Relaxed structures: PaO2

In PaO2, a fraction x of the O atoms was replaced by S. Every composition used one cell of 12 atoms with 8 of these sites, and the atoms and the lattice relaxed.

PaSO (F-43m), relaxed in PBEsol:
{"group": "F-43m", "cell": {"a": 5.962}, "sites": [["O", "4c", 0.25, 0.25, 0.25], ["Pa", "4a", 0, 0, 0], ["S", "4d", 0.25, 0.25, 0.75]]}

PaS2 (Fm-3m), spin-polarized, relaxed in PBEsol:
{"group": "Fm-3m", "cell": {"a": 6.403}, "sites": [["Pa", "4a", 0, 0, 0], ["S", "8c", 0.25, 0.25, 0.25]]}

PaS2 (Fm-3m), spin-polarized, relaxed in r2SCAN:
{"group": "Fm-3m", "cell": {"a": 6.519}, "sites": [["Pa", "4a", 0, 0, 0], ["S", "8c", 0.25, 0.25, 0.25]]}
